Relaxed structures: LaAlO3

Superlattices of LaAlO3 and ScAlO3 were built with (001) interfaces. Each has n planes of La and then n of Sc, and n was varied. Each stands free: its atoms and lattice relaxed, so the two kinds of layer share one in-plane lattice. The two pure crystals are given unstrained, in the same structure.

LaScAl2O6 (P4/mmm), 1 + 1 superlattice, unstable to distortion according to a learned potential, relaxed in r2SCAN (VASP):
{"group": "P4/mmm", "cell": {"a": 3.702, "c": 7.393}, "sites": [["Al", "2g", 0, 0, 0.2412], ["La", "1d", 0.5, 0.5, 0.5], ["O", "1a", 0, 0, 0], ["O", "1b", 0, 0, 0.5], ["O", "4i", 0, 0.5, 0.2383], ["Sc", "1c", 0.5, 0.5, 0]]}

LaScAl2O6 (P4/mmm), 1 + 1 superlattice, unstable to distortion according to a learned potential, relaxed in PBEsol (VASP):
{"group": "P4/mmm", "cell": {"a": 3.696, "c": 7.377}, "sites": [["Al", "2g", 0, 0, 0.2421], ["La", "1d", 0.5, 0.5, 0.5], ["O", "1a", 0, 0, 0], ["O", "1b", 0, 0, 0.5], ["O", "4i", 0, 0.5, 0.239], ["Sc", "1c", 0.5, 0.5, 0]]}

LaScAl2O6 (P4/mmm), 1 + 1 superlattice, unstable to distortion according to a learned potential, relaxed in LDA (CP2K):
{"group": "P4/mmm", "cell": {"a": 3.659, "c": 7.303}, "sites": [["Al", "2g", 0, 0, 0.241], ["La", "1d", 0.5, 0.5, 0.5], ["O", "1a", 0, 0, 0], ["O", "1b", 0, 0, 0.5], ["O", "4i", 0, 0.5, 0.2377], ["Sc", "1c", 0.5, 0.5, 0]]}

LaScAl2O6 (P4/mmm), 2 + 2 superlattice, unstable to distortion according to a learned potential, relaxed in r2SCAN (VASP):
{"group": "P4/mmm", "cell": {"a": 3.701, "c": 14.804}, "sites": [["Al", "1a", 0, 0, 0], ["Al", "1b", 0, 0, 0.5], ["Al", "2g", 0, 0, 0.2409], ["La", "2h", 0.5, 0.5, 0.3698], ["O", "2e", 0, 0.5, 0.5], ["O", "2f", 0, 0.5, 0], ["O", "2g", 0, 0, 0.1204], ["O", "2g", 0, 0, 0.3704], ["O", "4i", 0, 0.5, 0.2393], ["Sc", "2h", 0.5, 0.5, 0.12]]}

LaScAl2O6 (P4/mmm), 2 + 2 superlattice, unstable to distortion according to a learned potential, relaxed in PBEsol (VASP):
{"group": "P4/mmm", "cell": {"a": 3.695, "c": 14.772}, "sites": [["Al", "1a", 0, 0, 0], ["Al", "1b", 0, 0, 0.5], ["Al", "2g", 0, 0, 0.2418], ["La", "2h", 0.5, 0.5, 0.3701], ["O", "2e", 0, 0.5, 0.5], ["O", "2f", 0, 0.5, 0], ["O", "2g", 0, 0, 0.1209], ["O", "2g", 0, 0, 0.3708], ["O", "4i", 0, 0.5, 0.24], ["Sc", "2h", 0.5, 0.5, 0.1204]]}

LaScAl2O6 (P4/mmm), 2 + 2 superlattice, unstable to distortion according to a learned potential, relaxed in LDA (CP2K):
{"group": "P4/mmm", "cell": {"a": 3.658, "c": 14.624}, "sites": [["Al", "1a", 0, 0, 0], ["Al", "1b", 0, 0, 0.5], ["Al", "2g", 0, 0, 0.2406], ["La", "2h", 0.5, 0.5, 0.3695], ["O", "2e", 0, 0.5, 0.5], ["O", "2f", 0, 0.5, 0], ["O", "2g", 0, 0, 0.1202], ["O", "2g", 0, 0, 0.3701], ["O", "4i", 0, 0.5, 0.2388], ["Sc", "2h", 0.5, 0.5, 0.1198]]}

ScAlO3 (Pm-3m), unstable to distortion according to a learned potential, relaxed in r2SCAN (VASP):
{"group": "Pm-3m", "cell": {"a": 3.61}, "sites": [["Al", "1a", 0, 0, 0], ["O", "3d", 0, 0, 0.5], ["Sc", "1b", 0.5, 0.5, 0.5]]}

ScAlO3 (Pm-3m), unstable to distortion according to a learned potential, relaxed in LDA (CP2K):
{"group": "Pm-3m", "cell": {"a": 3.562}, "sites": [["Al", "1a", 0, 0, 0], ["O", "3d", 0, 0, 0.5], ["Sc", "1b", 0.5, 0.5, 0.5]]}
